Relaxed structures: Mg4S2SeTe

In Mg4S2SeTe, every Mg atom was replaced by Zn or Pb. Each began in the structure of Mg4S2SeTe, and the atoms and the lattice relaxed within its symmetry.

Mg4S2SeTe (Amm2), relaxed in HSE06 (our DFT code):
{"group": "Amm2", "cell": {"a": 4.202, "b": 8.41, "c": 11.814}, "sites": [["Mg", "2a", 0, 0, 0.0051], ["Mg", "2a", 0, 0, 0.5192], ["Mg", "4e", 0.5, 0.2391, 0.738], ["S", "4d", 0, 0.2481, 0.1252], ["Se", "2b", 0.5, 0, 0.8749], ["Te", "2b", 0.5, 0, 0.3745]]}

Mg4S2SeTe (Amm2), relaxed in WC (Quantum ESPRESSO):
{"group": "Amm2", "cell": {"a": 4.2, "b": 8.401, "c": 11.752}, "sites": [["Mg", "2a", 0, 0, 0.0052], ["Mg", "2a", 0, 0, 0.5197], ["Mg", "4e", 0.5, 0.2386, 0.7376], ["S", "4d", 0, 0.2476, 0.1252], ["Se", "2b", 0.5, 0, 0.8751], ["Te", "2b", 0.5, 0, 0.3744]]}

Mg4S2SeTe (Amm2), relaxed in SCAN (VASP):
{"group": "Amm2", "cell": {"a": 4.191, "b": 8.383, "c": 11.764}, "sites": [["Mg", "2a", 0, 0, 0.0051], ["Mg", "2a", 0, 0, 0.5193], ["Mg", "4e", 0.5, 0.2388, 0.7379], ["S", "4d", 0, 0.248, 0.1253], ["Se", "2b", 0.5, 0, 0.8749], ["Te", "2b", 0.5, 0, 0.3745]]}

Mg4S2SeTe (Amm2), relaxed in MS-PBEl (VASP):
{"group": "Amm2", "cell": {"a": 4.232, "b": 8.474, "c": 11.91}, "sites": [["Mg", "2a", 0, 0, 0.0052], ["Mg", "2a", 0, 0, 0.519], ["Mg", "4e", 0.5, 0.2389, 0.7381], ["S", "4d", 0, 0.2484, 0.1252], ["Se", "2b", 0.5, 0, 0.875], ["Te", "2b", 0.5, 0, 0.3744]]}

Mg4S2SeTe (Amm2), relaxed in r2SCAN+rVV10 (our DFT code):
{"group": "Amm2", "cell": {"a": 4.192, "b": 8.387, "c": 11.76}, "sites": [["Mg", "2a", 0, 0, 0.005], ["Mg", "2a", 0, 0, 0.5194], ["Mg", "4e", 0.5, 0.2389, 0.7379], ["S", "4d", 0, 0.2479, 0.1252], ["Se", "2b", 0.5, 0, 0.8749], ["Te", "2b", 0.5, 0, 0.3745]]}

Mg4S2SeTe (Amm2), relaxed in PBEsol+D3(BJ) (SIESTA):
{"group": "Amm2", "cell": {"a": 4.192, "b": 8.376, "c": 11.642}, "sites": [["Mg", "2a", 0, 0, 0.0042], ["Mg", "2a", 0, 0, 0.5196], ["Mg", "4e", 0.5, 0.2392, 0.738], ["S", "4d", 0, 0.2468, 0.1253], ["Se", "2b", 0.5, 0, 0.8749], ["Te", "2b", 0.5, 0, 0.3748]]}

Zn4S2SeTe (Amm2), relaxed in HSE06 (our DFT code):
{"group": "Amm2", "cell": {"a": 4.02, "b": 8.036, "c": 11.336}, "sites": [["S", "4d", 0, 0.249, 0.1251], ["Se", "2b", 0.5, 0, 0.8749], ["Te", "2b", 0.5, 0, 0.3748], ["Zn", "2a", 0, 0, 0.0047], ["Zn", "2a", 0, 0, 0.5171], ["Zn", "4e", 0.5, 0.2407, 0.7391]]}

Zn4S2SeTe (Amm2), relaxed in r2SCAN (our DFT code):
{"group": "Amm2", "cell": {"a": 3.998, "b": 7.99, "c": 11.261}, "sites": [["S", "4d", 0, 0.249, 0.1251], ["Se", "2b", 0.5, 0, 0.8749], ["Te", "2b", 0.5, 0, 0.3749], ["Zn", "2a", 0, 0, 0.0049], ["Zn", "2a", 0, 0, 0.5173], ["Zn", "4e", 0.5, 0.2406, 0.7389]]}

Zn4S2SeTe (Amm2), relaxed in WC (Quantum ESPRESSO):
{"group": "Amm2", "cell": {"a": 3.971, "b": 7.936, "c": 11.188}, "sites": [["S", "4d", 0, 0.2485, 0.1251], ["Se", "2b", 0.5, 0, 0.875], ["Te", "2b", 0.5, 0, 0.3748], ["Zn", "2a", 0, 0, 0.005], ["Zn", "2a", 0, 0, 0.5181], ["Zn", "4e", 0.5, 0.2401, 0.7385]]}

Zn4S2SeTe (Amm2), relaxed in MS-PBEl (VASP):
{"group": "Amm2", "cell": {"a": 4.033, "b": 8.042, "c": 11.328}, "sites": [["S", "4d", 0, 0.2465, 0.1253], ["Se", "2b", 0.5, 0, 0.8722], ["Te", "2b", 0.5, 0, 0.3779], ["Zn", "2a", 0, 0, 0.0015], ["Zn", "2a", 0, 0, 0.5201], ["Zn", "4e", 0.5, 0.2447, 0.7389]]}

Zn4S2SeTe (Amm2), relaxed in r2SCAN+rVV10 (our DFT code):
{"group": "Amm2", "cell": {"a": 3.98, "b": 7.955, "c": 11.208}, "sites": [["S", "4d", 0, 0.2487, 0.1251], ["Se", "2b", 0.5, 0, 0.8749], ["Te", "2b", 0.5, 0, 0.3749], ["Zn", "2a", 0, 0, 0.0049], ["Zn", "2a", 0, 0, 0.5176], ["Zn", "4e", 0.5, 0.2405, 0.7388]]}

Zn4S2SeTe (Amm2), relaxed in PBEsol+D3(BJ) (SIESTA):
{"group": "Amm2", "cell": {"a": 3.93, "b": 7.852, "c": 11.072}, "sites": [["S", "4d", 0, 0.2469, 0.1252], ["Se", "2b", 0.5, 0, 0.8747], ["Te", "2b", 0.5, 0, 0.3752], ["Zn", "2a", 0, 0, 0.0054], ["Zn", "2a", 0, 0, 0.5208], ["Zn", "4e", 0.5, 0.2398, 0.7368]]}
